Relaxed structures: Sc2NiIn

One point defect at a time was put into Sc2NiIn: In vacancy; Sc interstitial; C interstitial. The perfect cell has 32 atoms. Its lattice was held, and the atoms relaxed.

A neutral In vacancy in Sc2NiIn (P4/mmm), 32-atom cell, relaxed in r2SCAN:
{"group": "I4/mmm", "cell": {"a": 9.089, "c": 14.699}, "sites": [["In", "2b", 0, 0, 0.5], ["In", "4c", 0, 0.5, 0], ["In", "8h", 0.249, 0.249, 0], ["Ni", "4d", 0, 0.5, 0.25], ["Ni", "4e", 0, 0, 0.2497], ["Ni", "8f", 0.25, 0.25, 0.25], ["Sc", "16n", 0, 0.2468, 0.145], ["Sc", "16n", 0, 0.2507, 0.3528]]}

A neutral In vacancy in Sc2NiIn (P4/mmm), 32-atom cell, relaxed in PBEsol:
{"group": "I4/mmm", "cell": {"a": 9.004, "c": 14.576}, "sites": [["In", "2b", 0, 0, 0.5], ["In", "4c", 0, 0.5, 0], ["In", "8h", 0.2491, 0.2491, 0], ["Ni", "4d", 0, 0.5, 0.25], ["Ni", "4e", 0, 0, 0.2509], ["Ni", "8f", 0.25, 0.25, 0.25], ["Sc", "16n", 0, 0.2467, 0.145], ["Sc", "16n", 0, 0.2509, 0.3531]]}

A neutral Sc interstitial in Sc2NiIn (P4/mmm), 32-atom cell, relaxed in r2SCAN:
{"group": "Imm2", "cell": {"a": 9.089, "b": 9.089, "c": 14.699}, "sites": [["In", "4c", 0.2299, 0.5, 0.5116], ["In", "4c", 0.2335, 0, 0.5106], ["In", "4d", 0, 0.2183, 0.9936], ["In", "4d", 0, 0.248, 0.5104], ["Ni", "4c", 0.1982, 0.5, 0.2189], ["Ni", "4c", 0.2368, 0.5, 0.7647], ["Ni", "4d", 0, 0.2555, 0.7843], ["Ni", "4d", 0, 0.2742, 0.2352], ["Sc", "2a", 0, 0, 0.1572], ["Sc", "2a", 0, 0, 0.3568], ["Sc", "2a", 0, 0, 0.6547], ["Sc", "2b", 0, 0.5, 0.1153], ["Sc", "2b", 0, 0.5, 0.3497], ["Sc", "2b", 0, 0.5, 0.6659], ["Sc", "2b", 0, 0.5, 0.876], ["Sc", "4c", 0.1355, 0, 0.8376], ["Sc", "8e", 0.2311, 0.229, 0.3624], ["Sc", "8e", 0.2453, 0.2566, 0.6541]]}

A neutral Sc interstitial in Sc2NiIn (P4/mmm), 32-atom cell, relaxed in PBEsol:
{"group": "Imm2", "cell": {"a": 9.004, "b": 9.004, "c": 14.576}, "sites": [["In", "4c", 0.2288, 0.5, 0.5122], ["In", "4c", 0.2332, 0, 0.5107], ["In", "4d", 0, 0.2195, 0.9941], ["In", "4d", 0, 0.2479, 0.5103], ["Ni", "4c", 0.1998, 0.5, 0.2191], ["Ni", "4c", 0.2395, 0.5, 0.7628], ["Ni", "4d", 0, 0.2559, 0.7837], ["Ni", "4d", 0, 0.2729, 0.2358], ["Sc", "2a", 0, 0, 0.1557], ["Sc", "2a", 0, 0, 0.3565], ["Sc", "2a", 0, 0, 0.6561], ["Sc", "2b", 0, 0.5, 0.1153], ["Sc", "2b", 0, 0.5, 0.3502], ["Sc", "2b", 0, 0.5, 0.6656], ["Sc", "2b", 0, 0.5, 0.8757], ["Sc", "4c", 0.1343, 0, 0.8394], ["Sc", "8e", 0.2316, 0.2292, 0.3625], ["Sc", "8e", 0.2455, 0.2564, 0.6534]]}

A neutral C interstitial in Sc2NiIn (P4/mmm), 32-atom cell, relaxed in r2SCAN:
{"group": "Fmmm", "cell": {"a": 12.854, "b": 12.854, "c": 14.699}, "sites": [["C", "4a", 0, 0, 0], ["In", "16l", 0.1233, 0.25, 0.25], ["In", "16n", 0.1235, 0, 0.2499], ["Ni", "8g", 0.1393, 0, 0.5], ["Ni", "8g", 0.1475, 0, 0], ["Ni", "16o", 0.1256, 0.2381, 0.5], ["Sc", "16m", 0, 0.1228, 0.3976], ["Sc", "16m", 0, 0.126, 0.1025], ["Sc", "32p", 0.25, 0.1262, 0.3946]]}

A neutral C interstitial in Sc2NiIn (P4/mmm), 32-atom cell, relaxed in PBEsol:
{"group": "Fmmm", "cell": {"a": 12.734, "b": 12.734, "c": 14.576}, "sites": [["C", "4a", 0, 0, 0], ["In", "16l", 0.1234, 0.25, 0.25], ["In", "16n", 0.1236, 0, 0.2498], ["Ni", "8g", 0.1376, 0, 0.5], ["Ni", "8g", 0.1481, 0, 0], ["Ni", "16o", 0.126, 0.24, 0.5], ["Sc", "16m", 0, 0.1231, 0.3975], ["Sc", "16m", 0, 0.1263, 0.1028], ["Sc", "32p", 0.2498, 0.1264, 0.3942]]}
